Relaxed structures: CoNi2Ga6

In CoNi2Ga6, one Ni atom in 8 was replaced by Li, Fe or Au. All runs used one cell of 36 atoms, in which the atoms and the lattice relaxed.

CoNi2Ga6 (P-3m1), relaxed in PBEsol:
{"group": "P-3m1", "cell": {"a": 3.983, "c": 9.607}, "sites": [["Co", "1a", 0, 0, 0], ["Ga", "2c", 0, 0, 0.2497], ["Ga", "2d", "1/3", "2/3", 0.4147], ["Ga", "2d", "1/3", "2/3", 0.9213], ["Ni", "2d", "1/3", "2/3", 0.6669]]}

CoNi2Ga6 (P-3m1), relaxed in r2SCAN+rVV10:
{"group": "P-3m1", "cell": {"a": 3.978, "c": 9.608}, "sites": [["Co", "1a", 0, 0, 0], ["Ga", "2c", 0, 0, 0.2498], ["Ga", "2d", "1/3", "2/3", 0.4149], ["Ga", "2d", "1/3", "2/3", 0.921], ["Ni", "2d", "1/3", "2/3", 0.6667]]}

Li substituting for Ni in CoNi2Ga6 (P-3m1), 1 in 8, relaxed in r2SCAN:
{"group": "P3m1", "cell": {"a": 7.981, "c": 9.784}, "sites": [["Co", "1b", "1/3", "2/3", 0.0026], ["Co", "3d", 0.3316, 0.1658, 0.0031], ["Ga", "1a", 0, 0, 0.0504], ["Ga", "1a", 0, 0, 0.5792], ["Ga", "1b", "1/3", "2/3", 0.2476], ["Ga", "1b", "1/3", "2/3", 0.7526], ["Ga", "1c", "2/3", "1/3", 0.4229], ["Ga", "1c", "2/3", "1/3", 0.92], ["Ga", "3d", 0.0016, 0.5008, 0.08], ["Ga", "3d", 0.17, 0.3399, 0.9174], ["Ga", "3d", 0.1706, 0.3413, 0.4215], ["Ga", "3d", 0.3358, 0.1679, 0.7559], ["Ga", "3d", 0.3614, 0.1807, 0.2453], ["Ga", "3d", 0.5002, 0.0005, 0.5882], ["Li", "1a", 0, 0, 0.3065], ["Ni", "1c", "2/3", "1/3", 0.6683], ["Ni", "3d", 0.0022, 0.5011, 0.3376], ["Ni", "3d", 0.1647, 0.3294, 0.6676]]}

Li substituting for Ni in CoNi2Ga6 (P-3m1), 1 in 8, relaxed in PBEsol:
{"group": "P3m1", "cell": {"a": 7.941, "c": 9.789}, "sites": [["Co", "1b", "1/3", "2/3", 0.0015], ["Co", "3d", 0.3319, 0.166, 0.0024], ["Ga", "1a", 0, 0, 0.0585], ["Ga", "1a", 0, 0, 0.5815], ["Ga", "1b", "1/3", "2/3", 0.2461], ["Ga", "1b", "1/3", "2/3", 0.7528], ["Ga", "1c", "2/3", "1/3", 0.4225], ["Ga", "1c", "2/3", "1/3", 0.9195], ["Ga", "3d", 0.0017, 0.5008, 0.0805], ["Ga", "3d", 0.1691, 0.3381, 0.9166], ["Ga", "3d", 0.1704, 0.3409, 0.4208], ["Ga", "3d", 0.335, 0.1675, 0.756], ["Ga", "3d", 0.3561, 0.178, 0.2449], ["Ga", "3d", 0.5003, 0.0006, 0.5869], ["Li", "1a", 0, 0, 0.3144], ["Ni", "1c", "2/3", "1/3", 0.6683], ["Ni", "3d", 0.0018, 0.5009, 0.3366], ["Ni", "3d", 0.1651, 0.3302, 0.6669]]}

Li substituting for Ni in CoNi2Ga6 (P-3m1), 1 in 8, relaxed in r2SCAN+rVV10:
{"group": "P3m1", "cell": {"a": 7.953, "c": 9.738}, "sites": [["Co", "1b", "1/3", "2/3", 0.0029], ["Co", "3d", 0.3315, 0.1658, 0.0029], ["Ga", "1a", 0, 0, 0.0528], ["Ga", "1a", 0, 0, 0.5795], ["Ga", "1b", "1/3", "2/3", 0.2481], ["Ga", "1b", "1/3", "2/3", 0.7524], ["Ga", "1c", "2/3", "1/3", 0.4221], ["Ga", "1c", "2/3", "1/3", 0.92], ["Ga", "3d", 0.0013, 0.5006, 0.0802], ["Ga", "3d", 0.1698, 0.3396, 0.9174], ["Ga", "3d", 0.1701, 0.3401, 0.4209], ["Ga", "3d", 0.3357, 0.1678, 0.7554], ["Ga", "3d", 0.3589, 0.1794, 0.2459], ["Ga", "3d", 0.5001, 0.0002, 0.588], ["Li", "1a", 0, 0, 0.3083], ["Ni", "1c", "2/3", "1/3", 0.668], ["Ni", "3d", 0.0023, 0.5011, 0.3373], ["Ni", "3d", 0.1647, 0.3295, 0.6674]]}

Fe substituting for Ni in CoNi2Ga6 (P-3m1), 1 in 8, spin-polarized, relaxed in r2SCAN:
{"group": "P3m1", "cell": {"a": 8.002, "c": 9.653}, "sites": [["Co", "1b", "1/3", "2/3", 0.0032], ["Co", "3d", 0.3333, 0.1667, 0.9995], ["Fe", "1a", 0, 0, 0.3289], ["Ga", "1a", 0, 0, 0.0716], ["Ga", "1a", 0, 0, 0.5864], ["Ga", "1b", "1/3", "2/3", 0.2512], ["Ga", "1b", "1/3", "2/3", 0.7522], ["Ga", "1c", "2/3", "1/3", 0.4147], ["Ga", "1c", "2/3", "1/3", 0.9192], ["Ga", "3d", 0.0004, 0.5002, 0.5863], ["Ga", "3d", 0.1676, 0.3352, 0.921], ["Ga", "3d", 0.1678, 0.3357, 0.4163], ["Ga", "3d", 0.3345, 0.1672, 0.7504], ["Ga", "3d", 0.3391, 0.1696, 0.2489], ["Ga", "3d", 0.5006, 0.0011, 0.0785], ["Ni", "1c", "2/3", "1/3", 0.6643], ["Ni", "3d", 0.0005, 0.5003, 0.334], ["Ni", "3d", 0.1667, 0.3334, 0.6678]]}

Fe substituting for Ni in CoNi2Ga6 (P-3m1), 1 in 8, spin-polarized, relaxed in PBEsol:
{"group": "P3m1", "cell": {"a": 7.98, "c": 9.587}, "sites": [["Co", "1b", "1/3", "2/3", 0.0026], ["Co", "3d", 0.3337, 0.1668, 0], ["Fe", "1a", 0, 0, 0.3297], ["Ga", "1a", 0, 0, 0.0757], ["Ga", "1a", 0, 0, 0.5835], ["Ga", "1b", "1/3", "2/3", 0.2525], ["Ga", "1b", "1/3", "2/3", 0.7512], ["Ga", "1c", "2/3", "1/3", 0.4137], ["Ga", "1c", "2/3", "1/3", 0.9202], ["Ga", "3d", 0.0006, 0.5003, 0.586], ["Ga", "3d", 0.1654, 0.3309, 0.4144], ["Ga", "3d", 0.1669, 0.3337, 0.9217], ["Ga", "3d", 0.333, 0.1665, 0.2508], ["Ga", "3d", 0.3331, 0.1665, 0.7498], ["Ga", "3d", 0.5006, 0.0013, 0.0783], ["Ni", "1c", "2/3", "1/3", 0.6655], ["Ni", "3d", 0.0002, 0.5001, 0.3334], ["Ni", "3d", 0.1669, 0.3337, 0.6674]]}

Fe substituting for Ni in CoNi2Ga6 (P-3m1), 1 in 8, spin-polarized, relaxed in r2SCAN+rVV10:
{"group": "P3m1", "cell": {"a": 7.972, "c": 9.623}, "sites": [["Co", "1b", "1/3", "2/3", 0.0032], ["Co", "3d", 0.3334, 0.1667, 0.9996], ["Fe", "1a", 0, 0, 0.3289], ["Ga", "1a", 0, 0, 0.0719], ["Ga", "1a", 0, 0, 0.5862], ["Ga", "1b", "1/3", "2/3", 0.2512], ["Ga", "1b", "1/3", "2/3", 0.7522], ["Ga", "1c", "2/3", "1/3", 0.4147], ["Ga", "1c", "2/3", "1/3", 0.9189], ["Ga", "3d", 0.0004, 0.5002, 0.5862], ["Ga", "3d", 0.1676, 0.3352, 0.9208], ["Ga", "3d", 0.1678, 0.3355, 0.4164], ["Ga", "3d", 0.3345, 0.1672, 0.7503], ["Ga", "3d", 0.3389, 0.1695, 0.249], ["Ga", "3d", 0.5006, 0.0011, 0.0787], ["Ni", "1c", "2/3", "1/3", 0.6643], ["Ni", "3d", 0.0006, 0.5003, 0.334], ["Ni", "3d", 0.1667, 0.3334, 0.6678]]}

Au substituting for Ni in CoNi2Ga6 (P-3m1), 1 in 8, relaxed in r2SCAN:
{"group": "P3m1", "cell": {"a": 7.989, "c": 9.842}, "sites": [["Au", "1a", 0, 0, 0.335], ["Co", "1b", "1/3", "2/3", 0.9985], ["Co", "3d", 0.334, 0.167, 0.9972], ["Ga", "1a", 0, 0, 0.0654], ["Ga", "1a", 0, 0, 0.6019], ["Ga", "1b", "1/3", "2/3", 0.2424], ["Ga", "1b", "1/3", "2/3", 0.7532], ["Ga", "1c", "2/3", "1/3", 0.4194], ["Ga", "1c", "2/3", "1/3", 0.9166], ["Ga", "3d", 0.0026, 0.5013, 0.0797], ["Ga", "3d", 0.1677, 0.3354, 0.9187], ["Ga", "3d", 0.1786, 0.3572, 0.424], ["Ga", "3d", 0.3371, 0.1686, 0.7527], ["Ga", "3d", 0.3565, 0.1783, 0.2393], ["Ga", "3d", 0.5013, 0.0026, 0.5859], ["Ni", "1c", "2/3", "1/3", 0.6651], ["Ni", "3d", 0.1671, 0.3341, 0.669], ["Ni", "3d", 0.5002, 0.0004, 0.3343]]}

Au substituting for Ni in CoNi2Ga6 (P-3m1), 1 in 8, relaxed in PBEsol:
{"group": "P3m1", "cell": {"a": 7.956, "c": 9.848}, "sites": [["Au", "1a", 0, 0, 0.335], ["Co", "1b", "1/3", "2/3", 0.9982], ["Co", "3d", 0.3343, 0.1672, 0.9973], ["Ga", "1a", 0, 0, 0.0666], ["Ga", "1a", 0, 0, 0.6007], ["Ga", "1b", "1/3", "2/3", 0.2418], ["Ga", "1b", "1/3", "2/3", 0.7536], ["Ga", "1c", "2/3", "1/3", 0.4201], ["Ga", "1c", "2/3", "1/3", 0.9167], ["Ga", "3d", 0.0027, 0.5014, 0.0799], ["Ga", "3d", 0.1675, 0.335, 0.918], ["Ga", "3d", 0.1783, 0.3565, 0.4241], ["Ga", "3d", 0.3365, 0.1682, 0.7534], ["Ga", "3d", 0.3556, 0.1778, 0.2391], ["Ga", "3d", 0.5014, 0.0028, 0.5856], ["Ni", "1c", "2/3", "1/3", 0.6659], ["Ni", "3d", 0.1672, 0.3344, 0.6689], ["Ni", "3d", 0.5002, 0.0005, 0.3342]]}

Au substituting for Ni in CoNi2Ga6 (P-3m1), 1 in 8, relaxed in r2SCAN+rVV10:
{"group": "P3m1", "cell": {"a": 7.964, "c": 9.795}, "sites": [["Au", "1a", 0, 0, 0.3348], ["Co", "1b", "1/3", "2/3", 0.9985], ["Co", "3d", 0.3341, 0.167, 0.9972], ["Ga", "1a", 0, 0, 0.0655], ["Ga", "1a", 0, 0, 0.6017], ["Ga", "1b", "1/3", "2/3", 0.2429], ["Ga", "1b", "1/3", "2/3", 0.7528], ["Ga", "1c", "2/3", "1/3", 0.4193], ["Ga", "1c", "2/3", "1/3", 0.9169], ["Ga", "3d", 0.0025, 0.5012, 0.0797], ["Ga", "3d", 0.1677, 0.3354, 0.9189], ["Ga", "3d", 0.1784, 0.3568, 0.4238], ["Ga", "3d", 0.3369, 0.1684, 0.7522], ["Ga", "3d", 0.3561, 0.1781, 0.2398], ["Ga", "3d", 0.5012, 0.0025, 0.586], ["Ni", "1c", "2/3", "1/3", 0.6654], ["Ni", "3d", 0.1671, 0.3341, 0.6691], ["Ni", "3d", 0.5002, 0.0003, 0.3342]]}
